Relaxed structures: As4SiS8

Hydrostatic pressure was applied to As4SiS8. The atoms and the lattice relaxed at each pressure.

As4SiS8 (F-43m), relaxed in r2SCAN:
{"group": "F-43m", "cell": {"a": 10.494}, "sites": [["As", "16e", 0.115, 0.115, 0.385], ["S", "16e", 0.1156, 0.1156, 0.6156], ["S", "16e", 0.1175, 0.1175, 0.1175], ["Si", "4a", 0, 0, 0]]}

As4SiS8 (F-43m), relaxed in PBEsol:
{"group": "F-43m", "cell": {"a": 10.375}, "sites": [["As", "16e", 0.1155, 0.1155, 0.3845], ["S", "16e", 0.1174, 0.1174, 0.6174], ["S", "16e", 0.1191, 0.1191, 0.1191], ["Si", "4a", 0, 0, 0]]}

As4SiS8 (F-43m), relaxed in r2SCAN+D4:
{"group": "F-43m", "cell": {"a": 10.427}, "sites": [["As", "16e", 0.1152, 0.1152, 0.3848], ["S", "16e", 0.1165, 0.1165, 0.6165], ["S", "16e", 0.1179, 0.1179, 0.1179], ["Si", "4a", 0, 0, 0]]}

As4SiS8 (F-43m), at 0.5 GPa, relaxed in r2SCAN:
{"group": "F-43m", "cell": {"a": 10.457}, "sites": [["As", "16e", 0.1151, 0.1151, 0.3849], ["S", "16e", 0.1161, 0.1161, 0.6161], ["S", "16e", 0.1177, 0.1177, 0.1177], ["Si", "4a", 0, 0, 0]]}

As4SiS8 (F-43m), at 0.5 GPa, relaxed in PBEsol:
{"group": "F-43m", "cell": {"a": 10.339}, "sites": [["As", "16e", 0.1156, 0.1156, 0.3844], ["S", "16e", 0.118, 0.118, 0.618], ["S", "16e", 0.1193, 0.1193, 0.1193], ["Si", "4a", 0, 0, 0]]}

As4SiS8 (F-43m), at 1 GPa, relaxed in r2SCAN:
{"group": "F-43m", "cell": {"a": 10.42}, "sites": [["As", "16e", 0.1153, 0.1153, 0.3847], ["S", "16e", 0.1166, 0.1166, 0.6166], ["S", "16e", 0.1179, 0.1179, 0.1179], ["Si", "4a", 0, 0, 0]]}

As4SiS8 (F-43m), at 1 GPa, relaxed in PBEsol:
{"group": "F-43m", "cell": {"a": 10.304}, "sites": [["As", "16e", 0.1157, 0.1157, 0.3843], ["S", "16e", 0.1186, 0.1186, 0.6186], ["S", "16e", 0.1195, 0.1195, 0.1195], ["Si", "4a", 0, 0, 0]]}

As4SiS8 (F-43m), at 2 GPa, relaxed in r2SCAN:
{"group": "F-43m", "cell": {"a": 10.353}, "sites": [["As", "16e", 0.1155, 0.1155, 0.3845], ["S", "16e", 0.1176, 0.1176, 0.6176], ["S", "16e", 0.1183, 0.1183, 0.1183], ["Si", "4a", 0, 0, 0]]}

As4SiS8 (F-43m), at 2 GPa, relaxed in PBEsol:
{"group": "F-43m", "cell": {"a": 10.237}, "sites": [["As", "16e", 0.1159, 0.1159, 0.3841], ["S", "16e", 0.1196, 0.1196, 0.6196], ["S", "16e", 0.1199, 0.1199, 0.1199], ["Si", "4a", 0, 0, 0]]}

As4SiS8 (F-43m), at 2 GPa, relaxed in r2SCAN+D4:
{"group": "F-43m", "cell": {"a": 10.293}, "sites": [["As", "16e", 0.1157, 0.1157, 0.3843], ["S", "16e", 0.1185, 0.1185, 0.6185], ["S", "16e", 0.1187, 0.1187, 0.1187], ["Si", "4a", 0, 0, 0]]}
